Relaxed structures: C

Films of C with (110) faces were cut to different thicknesses. Hydrogen caps every broken bond. The in-plane lattice was held at the bulk's, and all atoms relaxed.

C (Fd-3m), relaxed in r2SCAN+D3(BJ)-ATM:
{"group": "Fd-3m", "origin": 2, "cell": {"a": 3.555}, "sites": [["C", "8b", 0.125, 0.125, 0.625]]}

The (110) surface of C (Fd-3m), 3.8 Å film, hydrogen-capped, relaxed in r2SCAN+D3(BJ)-ATM:
10
Lattice="2.5141 0 0 0 3.5555 0 0 0 17.3428" pbc="T T F"
H 1.257 1.199 6.524
H 0 3.245 6.524
C 1.257 1.795 7.438
C 0 2.649 7.438
C 0 0.006 8.671
C 1.257 0.883 8.671
C 1.257 1.795 9.905
C 0 2.649 9.905
H 1.257 1.199 10.819
H 0 3.245 10.819

The (110) surface of C (Fd-3m), 8.8 Å film, hydrogen-capped, relaxed in r2SCAN+D3(BJ)-ATM:
18
Lattice="2.5141 0 0 0 3.5555 0 0 0 22.3704" pbc="T T F"
H 1.257 1.2 6.524
H 0 3.244 6.524
C 1.257 1.796 7.438
C 0 2.648 7.438
C 0 0.003 8.668
C 1.257 0.886 8.668
C 1.257 1.777 9.928
C 0 2.667 9.928
C 0 0 11.185
C 1.257 0.889 11.185
C 1.257 1.777 12.442
C 0 2.667 12.442
C 0 0.003 13.702
C 1.257 0.886 13.702
C 1.257 1.796 14.933
C 0 2.648 14.933
H 1.257 1.2 15.847
H 0 3.244 15.847

The (110) surface of C (Fd-3m), 13.8 Å film, hydrogen-capped, relaxed in r2SCAN+D3(BJ)-ATM:
26
Lattice="2.5141 0 0 0 3.5555 0 0 0 27.398" pbc="T T F"
H 1.257 1.2 6.524
H 0 3.244 6.524
C 1.257 1.796 7.438
C 0 2.648 7.438
C 0 0.003 8.668
C 1.257 0.886 8.668
C 1.257 1.777 9.928
C 0 2.667 9.928
C 0 0 11.185
C 1.257 0.889 11.185
C 1.257 1.778 12.442
C 0 2.667 12.442
C 0 0 13.699
C 1.257 0.889 13.699
C 1.257 1.778 14.956
C 0 2.667 14.956
C 0 0 16.213
C 1.257 0.889 16.213
C 1.257 1.777 17.47
C 0 2.667 17.47
C 0 0.003 18.73
C 1.257 0.886 18.73
C 1.257 1.796 19.96
C 0 2.648 19.96
H 1.257 1.2 20.874
H 0 3.244 20.874

The (110) surface of C (Fd-3m), 18.9 Å film, hydrogen-capped, relaxed in r2SCAN+D3(BJ)-ATM:
34
Lattice="2.5141 0 0 0 3.5555 0 0 0 32.4257" pbc="T T F"
H 1.257 1.2 6.523
H 0 3.244 6.523
C 1.257 1.796 7.437
C 0 2.648 7.437
C 0 0.003 8.668
C 1.257 0.886 8.668
C 1.257 1.777 9.928
C 0 2.667 9.928
C 0 0 11.185
C 1.257 0.889 11.185
C 1.257 1.778 12.442
C 0 2.667 12.442
C 0 0 13.699
C 1.257 0.889 13.699
C 1.257 1.778 14.956
C 0 2.667 14.956
C 0 0 16.213
C 1.257 0.889 16.213
C 1.257 1.778 17.47
C 0 2.667 17.47
C 0 0 18.727
C 1.257 0.889 18.727
C 1.257 1.778 19.984
C 0 2.667 19.984
C 0 0 21.241
C 1.257 0.889 21.241
C 1.257 1.777 22.498
C 0 2.667 22.498
C 0 0.003 23.758
C 1.257 0.886 23.758
C 1.257 1.796 24.988
C 0 2.648 24.988
H 1.257 1.2 25.902
H 0 3.244 25.902
